Relaxed structures: BN

A uniaxial stress strained BN along [1-100]. Positive strain is tensile. The atoms and the rest of the lattice relaxed, so that the only stress is the imposed one.

BN (P63/mmc), -3% uniaxial strain along [1-100], relaxed in rev-vdW-DF2 (Quantum ESPRESSO):
{"group": "Cmcm", "cell": {"a": 2.531, "b": 4.22, "c": 6.569}, "sites": [["B", "4c", 0, 0.0093, 0.75], ["N", "4c", 0, 0.3271, 0.25]]}
